Relaxed structures: SrCa5O6

In SrCa5O6, one Ca atom in 15 (site 1 of 3) was replaced by Na or Bi. All runs used one cell of 36 atoms, in which the atoms and the lattice relaxed.

SrCa5O6 (C2/m), relaxed in r2SCAN+D4:
{"group": "C2/m", "cell": {"a": 5.941, "b": 10.291, "c": 5.935, "beta": 109.48}, "sites": [["Ca", "2d", 0, 0.5, 0.5], ["Ca", "4g", 0, 0.3334, 0], ["Ca", "4h", 0, 0.1682, 0.5], ["O", "4i", 0.2418, 0.5, 0.2566], ["O", "8j", 0.2433, 0.3281, 0.7461], ["Sr", "2a", 0, 0, 0]]}

Na substituting for Ca (site 1 of 3) in SrCa5O6 (C2/m), 1 in 15, spin-polarized, relaxed in r2SCAN:
{"group": "C2/m", "cell": {"a": 11.38, "b": 10.336, "c": 9.706, "beta": 115.15}, "sites": [["Ca", "4g", 0, 0.1663, 0], ["Ca", "4h", 0, 0.1697, 0.5], ["Ca", "4i", 0.1664, 0, 0.833], ["Ca", "8j", 0.1646, 0.3342, 0.335], ["Ca", "8j", 0.1665, 0.3317, 0.8306], ["Na", "2d", 0, 0.5, 0.5], ["O", "4i", 0.0011, 0.5, 0.7491], ["O", "4i", 0.1659, 0, 0.0761], ["O", "4i", 0.1679, 0, 0.5914], ["O", "8j", 0.0037, 0.1709, 0.7535], ["O", "8j", 0.1691, 0.3203, 0.584], ["O", "8j", 0.1699, 0.328, 0.0854], ["Sr", "2b", 0, 0.5, 0], ["Sr", "4i", 0.1712, 0, 0.3363]]}

Na substituting for Ca (site 1 of 3) in SrCa5O6 (C2/m), 1 in 15, spin-polarized, relaxed in PBEsol:
{"group": "C2/m", "cell": {"a": 11.31, "b": 10.269, "c": 9.654, "beta": 115.18}, "sites": [["Ca", "4g", 0, 0.1665, 0], ["Ca", "4h", 0, 0.1697, 0.5], ["Ca", "4i", 0.1665, 0, 0.833], ["Ca", "8j", 0.1643, 0.3346, 0.335], ["Ca", "8j", 0.1662, 0.332, 0.8302], ["Na", "2d", 0, 0.5, 0.5], ["O", "4i", 0.0013, 0.5, 0.7493], ["O", "4i", 0.1657, 0, 0.0761], ["O", "4i", 0.1679, 0, 0.5912], ["O", "8j", 0.0039, 0.1707, 0.7535], ["O", "8j", 0.1698, 0.3197, 0.5846], ["O", "8j", 0.17, 0.328, 0.0853], ["Sr", "2b", 0, 0.5, 0], ["Sr", "4i", 0.1712, 0, 0.3362]]}

Na substituting for Ca (site 1 of 3) in SrCa5O6 (C2/m), 1 in 15, spin-polarized, relaxed in r2SCAN+D4:
{"group": "C2/m", "cell": {"a": 11.351, "b": 10.31, "c": 9.681, "beta": 115.15}, "sites": [["Ca", "4g", 0, 0.1664, 0], ["Ca", "4h", 0, 0.1696, 0.5], ["Ca", "4i", 0.1665, 0, 0.833], ["Ca", "8j", 0.1646, 0.3342, 0.335], ["Ca", "8j", 0.1665, 0.3318, 0.8305], ["Na", "2d", 0, 0.5, 0.5], ["O", "4i", 0.0011, 0.5, 0.7491], ["O", "4i", 0.166, 0, 0.0761], ["O", "4i", 0.1679, 0, 0.5913], ["O", "8j", 0.0038, 0.1709, 0.7534], ["O", "8j", 0.169, 0.3205, 0.5839], ["O", "8j", 0.1699, 0.328, 0.0855], ["Sr", "2b", 0, 0.5, 0], ["Sr", "4i", 0.1712, 0, 0.3362]]}

Bi substituting for Ca (site 1 of 3) in SrCa5O6 (C2/m), 1 in 15, spin-polarized, relaxed in r2SCAN:
{"group": "C2/m", "cell": {"a": 11.375, "b": 10.496, "c": 9.721, "beta": 115.11}, "sites": [["Bi", "2d", 0, 0.5, 0.5], ["Ca", "4g", 0, 0.1657, 0], ["Ca", "4h", 0, 0.1621, 0.5], ["Ca", "4i", 0.1665, 0, 0.8339], ["Ca", "8j", 0.166, 0.3331, 0.3328], ["Ca", "8j", 0.1678, 0.3285, 0.8346], ["O", "4i", 0.0033, 0.5, 0.7491], ["O", "4i", 0.1675, 0, 0.0771], ["O", "4i", 0.1702, 0, 0.5921], ["O", "8j", 0.0027, 0.1699, 0.7541], ["O", "8j", 0.1666, 0.3099, 0.5843], ["O", "8j", 0.1691, 0.328, 0.0844], ["Sr", "2b", 0, 0.5, 0], ["Sr", "4i", 0.1721, 0, 0.3356]]}

Bi substituting for Ca (site 1 of 3) in SrCa5O6 (C2/m), 1 in 15, spin-polarized, relaxed in PBEsol:
{"group": "C2/m", "cell": {"a": 11.313, "b": 10.423, "c": 9.67, "beta": 115.19}, "sites": [["Bi", "2d", 0, 0.5, 0.5], ["Ca", "4g", 0, 0.1657, 0], ["Ca", "4h", 0, 0.1621, 0.5], ["Ca", "4i", 0.1663, 0, 0.8339], ["Ca", "8j", 0.1661, 0.3331, 0.3324], ["Ca", "8j", 0.1677, 0.3288, 0.8346], ["O", "4i", 0.0025, 0.5, 0.7496], ["O", "4i", 0.1674, 0, 0.0773], ["O", "4i", 0.1699, 0, 0.5919], ["O", "8j", 0.0026, 0.1698, 0.754], ["O", "8j", 0.1664, 0.3105, 0.5839], ["O", "8j", 0.1691, 0.328, 0.0844], ["Sr", "2b", 0, 0.5, 0], ["Sr", "4i", 0.1716, 0, 0.3355]]}

Bi substituting for Ca (site 1 of 3) in SrCa5O6 (C2/m), 1 in 15, spin-polarized, relaxed in r2SCAN+D4:
{"group": "C2/m", "cell": {"a": 11.349, "b": 10.472, "c": 9.702, "beta": 115.15}, "sites": [["Bi", "2d", 0, 0.5, 0.5], ["Ca", "4g", 0, 0.1656, 0], ["Ca", "4h", 0, 0.1619, 0.5], ["Ca", "4i", 0.1664, 0, 0.8339], ["Ca", "8j", 0.1659, 0.3331, 0.3326], ["Ca", "8j", 0.1678, 0.3285, 0.8346], ["O", "4i", 0.0032, 0.5, 0.7492], ["O", "4i", 0.1675, 0, 0.0771], ["O", "4i", 0.1701, 0, 0.5921], ["O", "8j", 0.0026, 0.1698, 0.754], ["O", "8j", 0.1666, 0.3099, 0.5843], ["O", "8j", 0.169, 0.328, 0.0844], ["Sr", "2b", 0, 0.5, 0], ["Sr", "4i", 0.172, 0, 0.3356]]}
